Relaxed structures: NaLa2FeO6

Biaxial strain was applied to NaLa2FeO6 in the (11-20) plane. Positive strain is tensile. The atoms and the rest of the lattice relaxed, so that the only stress is the imposed one.

NaLa2FeO6 (R-3), -1% biaxial strain in the (11-20) plane, spin-polarized, relaxed in PBEsol (VASP):
{"group": "P-1", "cell": {"a": 5.382, "b": 5.4, "c": 5.418, "alpha": 63.87, "beta": 63.07, "gamma": 63.1}, "sites": [["Fe", "1a", 0, 0, 0], ["La", "2i", 0.247, 0.2483, 0.2444], ["Na", "1h", 0.5, 0.5, 0.5], ["O", "2i", 0.1448, 0.7903, 0.3093], ["O", "2i", 0.2166, 0.6883, 0.8545], ["O", "2i", 0.3106, 0.1466, 0.7902]]}

NaLa2FeO6 (R-3), +1% biaxial strain in the (11-20) plane, spin-polarized, relaxed in PBEsol (VASP):
{"group": "P-1", "cell": {"a": 5.416, "b": 5.491, "c": 5.513, "alpha": 62.8, "beta": 62.02, "gamma": 62.79}, "sites": [["Fe", "1a", 0, 0, 0], ["La", "2i", 0.2517, 0.2451, 0.2394], ["Na", "1h", 0.5, 0.5, 0.5], ["O", "2i", 0.1366, 0.7949, 0.3125], ["O", "2i", 0.2295, 0.6916, 0.8553], ["O", "2i", 0.3087, 0.1497, 0.7984]]}

NaLa2FeO6 (R-3), +2% biaxial strain in the (11-20) plane, spin-polarized, relaxed in PBEsol (VASP):
{"group": "P-1", "cell": {"a": 5.408, "b": 5.545, "c": 5.579, "alpha": 62.69, "beta": 61.14, "gamma": 62.63}, "sites": [["Fe", "1a", 0, 0, 0], ["La", "2i", 0.2573, 0.2442, 0.2338], ["Na", "1h", 0.5, 0.5, 0.5], ["O", "2i", 0.1294, 0.8007, 0.3139], ["O", "2i", 0.2452, 0.6939, 0.8545], ["O", "2i", 0.3067, 0.1543, 0.8072]]}

NaLa2FeO6 (R-3), +2% biaxial strain in the (11-20) plane, other dimensions held, spin-polarized, relaxed in PBEsol (VASP):
{"group": "P-1", "cell": {"a": 5.516, "b": 5.516, "c": 5.545, "alpha": 62.78, "beta": 62.78, "gamma": 61.93}, "sites": [["Fe", "1a", 0, 0, 0], ["La", "2i", 0.2414, 0.2457, 0.2417], ["Na", "1h", 0.5, 0.5, 0.5], ["O", "2i", 0.1367, 0.7894, 0.3122], ["O", "2i", 0.2108, 0.6869, 0.8605], ["O", "2i", 0.3114, 0.1381, 0.7981]]}
